Computed properties of AlGaSbBi (I212121)

This crystal was derived from Ga2SbBi (I-42d; itself made from GaSb by substitution) by replacing 50% of the Ga by Al in an ordered pattern.

Method
Structure relaxed by PBE in the program VASP. Relaxed separately: the machine-learned potential PET-OMat-S+D3(BJ).

Computing times, on virtual CPUs of a shared server
Method | k-points | One run
PBE (VASP) | 6×6×6 | 3.7 min on 2 CPUs
r2SCAN (VASP) | 6×6×6 | 5.2 min on 4 CPUs
HSE06 (VASP) | 3×3×3 | 11 min on 4 CPUs
PET-OMat-S+D3(BJ) | n/a | 1.3 s on 1 CPU
One run is the wall time to compute the 8-atom cell from scratch, at fixed geometry with those k-points, plus any analysis of its bands, orbitals and charges, which differs between methods.

Structure
The crystal is orthorhombic (I212121). Its primitive cell in POSCAR format:
AlGaSbBi
1.0
3.1673 3.1675 6.3272
-3.1673 -3.1675 6.3272
3.1673 -3.1675 -6.3272
Al Ga Sb Bi
2 2 2 2
Direct
0.625 0.6355 0.5105
0.125 0.1145 0.4895
0.8844 0.375 0.0094
0.3656 0.875 0.9906
0.0002 0.0002 0
0.2498 0.7498 0.5
0.4994 0.4994 0
0.7506 0.2506 0.5

Properties
Property | PBE | PET-OMat-S+D3(BJ)
Formation energy (eV/atom) | −0.058 | 0.044
Volume per atom (Å³) | 31.74 | 30.56
Bulk modulus (GPa) | n/a | 47

It has no band gap in PBE.

Stability
At 0 K, PET-OMat-S+D3(BJ) finds no imaginary vibration in a supercell of 64 atoms. Its PBE energy of mixing from Ga2SbBi and Al2SbBi in the I-42d structure is +4 meV/atom.